Relaxed structures: ZrTiSi4

A uniaxial stress strained ZrTiSi4 along [010]. Positive strain is tensile. Indices refer to the conventional cell of the ordered crystal (Amm2). The atoms and the rest of the lattice relaxed, so that the only stress is the imposed one.

ZrTiSi4 (Amm2), -1% uniaxial strain along [010], relaxed in PBE (VASP):
{"group": "Amm2", "cell": {"a": 3.634, "b": 3.588, "c": 14.288}, "sites": [["Si", "2a", 0, 0, 0.436], ["Si", "2a", 0, 0, 0.7573], ["Si", "2b", 0.5, 0, 0.2568], ["Si", "2b", 0.5, 0, 0.5464], ["Ti", "2b", 0.5, 0, 0.8969], ["Zr", "2a", 0, 0, 0.1066]]}

ZrTiSi4 (Amm2), -0.5% uniaxial strain along [010], relaxed in PBE (VASP):
{"group": "Amm2", "cell": {"a": 3.63, "b": 3.606, "c": 14.263}, "sites": [["Si", "2a", 0, 0, 0.4358], ["Si", "2a", 0, 0, 0.7571], ["Si", "2b", 0.5, 0, 0.2569], ["Si", "2b", 0.5, 0, 0.5467], ["Ti", "2b", 0.5, 0, 0.897], ["Zr", "2a", 0, 0, 0.1065]]}

ZrTiSi4 (Amm2), +0.5% uniaxial strain along [010], relaxed in PBE (VASP):
{"group": "Amm2", "cell": {"a": 3.622, "b": 3.642, "c": 14.213}, "sites": [["Si", "2a", 0, 0, 0.2432], ["Si", "2a", 0, 0, 0.5645], ["Si", "2b", 0.5, 0, 0.4528], ["Si", "2b", 0.5, 0, 0.7429], ["Ti", "2b", 0.5, 0, 0.1027], ["Zr", "2a", 0, 0, 0.8938]]}

ZrTiSi4 (Amm2), +1% uniaxial strain along [010], relaxed in PBE (VASP):
{"group": "Amm2", "cell": {"a": 3.618, "b": 3.66, "c": 14.19}, "sites": [["Si", "2a", 0, 0, 0.2434], ["Si", "2a", 0, 0, 0.5647], ["Si", "2b", 0.5, 0, 0.4525], ["Si", "2b", 0.5, 0, 0.7428], ["Ti", "2b", 0.5, 0, 0.1026], ["Zr", "2a", 0, 0, 0.894]]}

ZrTiSi4 (Amm2), +1% uniaxial strain along [010], other dimensions held, relaxed in PBE (VASP):
{"group": "Amm2", "cell": {"a": 3.626, "b": 3.66, "c": 14.238}, "sites": [["Si", "2a", 0, 0, 0.2433], ["Si", "2a", 0, 0, 0.5645], ["Si", "2b", 0.5, 0, 0.4527], ["Si", "2b", 0.5, 0, 0.7428], ["Ti", "2b", 0.5, 0, 0.1028], ["Zr", "2a", 0, 0, 0.8938]]}
